Orthorhombic Ga4AlInN6 from first principles

This crystal was derived from Sc2InN3 (I4/mmm; itself made from ScN by substitution) by replacing 50% of the In by Al in an ordered pattern, then replacing Sc by Ga.

How was it computed?
The geometry is from r2SCAN (our DFT code, 500 eV cutoff) under symmetry constraints. Single-point runs followed with G0W0@r2SCAN (VASP). Values from PBEsol (our DFT code) follow a separate relaxation.

Computing times, on virtual CPUs of a shared Intel Xeon server
Method | k-points | One run
r2SCAN (our DFT code) | 6×6×6 | 2.4 min on 1 CPU
PBEsol (our DFT code) | 6×6×6 | 96 s on 1 CPU
HSE06 (our DFT code) | 6×6×6 | 7.4 min on 16 CPUs
G0W0@r2SCAN (VASP) | 4×4×4 | not given
evGW@r2SCAN (VASP) | 2×2×2 | not given
One run is the wall time to compute the 12-atom cell from scratch, at fixed geometry with those k-points, plus any analysis of its bands, orbitals and charges, which differs between methods.

The G0W0@r2SCAN gap is rough, as its basis and k-mesh aren't fully converged.

What does the calculation predict?
Property | r2SCAN | G0W0@r2SCAN | PBEsol
Band gap (eV) | 0.64 | 1.31 | 0.09
Formation energy (eV/atom) | −0.252 | n/a | −0.217
Volume per atom (Å³) | 9.83 | n/a | 9.83
Harmonic-mean electron mass (m_e) | 0.284 | n/a | n/a
Harmonic-mean hole mass (m_e) | 0.50 | n/a | n/a

In r2SCAN the gap is indirect; the valence edge is mainly N p; the conduction edge is mainly Ga s. evGW@r2SCAN tends to overestimate gaps. The self-consistent evGW@r2SCAN in the program VASP gives a band gap of 1.38 eV.

What is known of its stability?
At 0 K, r2SCAN finds no imaginary vibration at the zone centre.

Where are the atoms?
data_Ga4AlInN6
_symmetry_space_group_name_H-M 'Cmmm'
_symmetry_Int_Tables_number 65
_cell_length_a 4.306
_cell_length_b 12.748
_cell_length_c 4.297
_cell_angle_alpha 90
_cell_angle_beta 90
_cell_angle_gamma 90
loop_
_atom_site_label
_atom_site_fract_x
_atom_site_fract_y
_atom_site_fract_z
N1 0 0.324 0.5
N2 0 0.1616 0
N3 0 0.5 0
N4 0 0 0.5
Ga1 0 0.3299 0
Ga2 0 0.1673 0.5
Al1 0 0 0
In1 0 0.5 0.5